Relaxed structures: AgCu4As3S4

Biaxial strain was applied to AgCu4As3S4 in the (001) plane. Positive strain is tensile. Indices refer to the conventional cell of the ordered crystal (Pm). The atoms and the rest of the lattice relaxed, so that the only stress is the imposed one.

AgCu4As3S4 (Pm), relaxed in PBE (GPAW):
{"group": "Pm", "cell": {"a": 5.473, "b": 3.883, "c": 11.462, "beta": 94.8}, "sites": [["Ag", "1b", 0.132, 0.5, 0.4908], ["As", "1a", 0.6485, 0, 0.987], ["As", "1a", 0.8405, 0, 0.5037], ["As", "1b", 0.3468, 0.5, 0.0124], ["Cu", "1a", 0.5924, 0, 0.3204], ["Cu", "1a", 0.9079, 0, 0.8236], ["Cu", "1b", 0.0889, 0.5, 0.1769], ["Cu", "1b", 0.4323, 0.5, 0.6981], ["S", "1a", 0.6202, 0, 0.6638], ["S", "1a", 0.8577, 0, 0.1684], ["S", "1b", 0.1435, 0.5, 0.8283], ["S", "1b", 0.3892, 0.5, 0.3264]]}

AgCu4As3S4 (Pm), -1.5% biaxial strain in the (001) plane, relaxed in PBE (GPAW):
{"group": "Pm", "cell": {"a": 5.391, "b": 3.825, "c": 11.639, "beta": 95.24}, "sites": [["Ag", "1b", 0.144, 0.5, 0.4938], ["As", "1a", 0.6473, 0, 0.9871], ["As", "1a", 0.8432, 0, 0.5035], ["As", "1b", 0.3419, 0.5, 0.0116], ["Cu", "1a", 0.5997, 0, 0.3197], ["Cu", "1a", 0.896, 0, 0.8231], ["Cu", "1b", 0.0939, 0.5, 0.1759], ["Cu", "1b", 0.4308, 0.5, 0.7017], ["S", "1a", 0.6183, 0, 0.6602], ["S", "1a", 0.8558, 0, 0.1675], ["S", "1b", 0.1408, 0.5, 0.8288], ["S", "1b", 0.3882, 0.5, 0.327]]}

AgCu4As3S4 (Pm), -0.75% biaxial strain in the (001) plane, relaxed in PBE (GPAW):
{"group": "Pm", "cell": {"a": 5.432, "b": 3.854, "c": 11.551, "beta": 95.01}, "sites": [["Ag", "1b", 0.1374, 0.5, 0.4921], ["As", "1a", 0.648, 0, 0.9871], ["As", "1a", 0.8417, 0, 0.5037], ["As", "1b", 0.3445, 0.5, 0.012], ["Cu", "1a", 0.5961, 0, 0.3201], ["Cu", "1a", 0.9023, 0, 0.8235], ["Cu", "1b", 0.0914, 0.5, 0.1764], ["Cu", "1b", 0.4313, 0.5, 0.6997], ["S", "1a", 0.6194, 0, 0.6622], ["S", "1a", 0.8568, 0, 0.168], ["S", "1b", 0.1423, 0.5, 0.8286], ["S", "1b", 0.3888, 0.5, 0.3266]]}

AgCu4As3S4 (Pm), +0.75% biaxial strain in the (001) plane, relaxed in PBE (GPAW):
{"group": "Pm", "cell": {"a": 5.514, "b": 3.912, "c": 11.371, "beta": 94.61}, "sites": [["Ag", "1b", 0.127, 0.5, 0.4898], ["As", "1a", 0.6488, 0, 0.9869], ["As", "1a", 0.8396, 0, 0.5036], ["As", "1b", 0.349, 0.5, 0.0129], ["Cu", "1a", 0.5888, 0, 0.3206], ["Cu", "1a", 0.9129, 0, 0.8235], ["Cu", "1b", 0.0865, 0.5, 0.1776], ["Cu", "1b", 0.4337, 0.5, 0.6969], ["S", "1a", 0.6208, 0, 0.6652], ["S", "1a", 0.8586, 0, 0.1688], ["S", "1b", 0.1445, 0.5, 0.8279], ["S", "1b", 0.3897, 0.5, 0.3263]]}

AgCu4As3S4 (Pm), +1.5% biaxial strain in the (001) plane, relaxed in PBE (GPAW):
{"group": "Pm", "cell": {"a": 5.555, "b": 3.941, "c": 11.28, "beta": 94.45}, "sites": [["Ag", "1b", 0.1225, 0.5, 0.4888], ["As", "1a", 0.649, 0, 0.9868], ["As", "1a", 0.8389, 0, 0.5034], ["As", "1b", 0.351, 0.5, 0.0133], ["Cu", "1a", 0.5854, 0, 0.3207], ["Cu", "1a", 0.9174, 0, 0.8233], ["Cu", "1b", 0.0844, 0.5, 0.1784], ["Cu", "1b", 0.4353, 0.5, 0.6959], ["S", "1a", 0.6211, 0, 0.6663], ["S", "1a", 0.8595, 0, 0.1692], ["S", "1b", 0.1453, 0.5, 0.8275], ["S", "1b", 0.3903, 0.5, 0.3263]]}

AgCu4As3S4 (Pm), +1.5% biaxial strain in the (001) plane, other dimensions held, relaxed in PBE (GPAW):
{"group": "Pm", "cell": {"a": 5.555, "b": 3.941, "c": 11.463, "beta": 94.87}, "sites": [["Ag", "1b", 0.1228, 0.5, 0.4875], ["As", "1a", 0.6502, 0, 0.9876], ["As", "1a", 0.8373, 0, 0.5042], ["As", "1b", 0.3509, 0.5, 0.0122], ["Cu", "1a", 0.5859, 0, 0.3213], ["Cu", "1a", 0.9147, 0, 0.8241], ["Cu", "1b", 0.0872, 0.5, 0.1771], ["Cu", "1b", 0.4349, 0.5, 0.697], ["S", "1a", 0.6222, 0, 0.6659], ["S", "1a", 0.8585, 0, 0.1689], ["S", "1b", 0.147, 0.5, 0.828], ["S", "1b", 0.3884, 0.5, 0.3263]]}
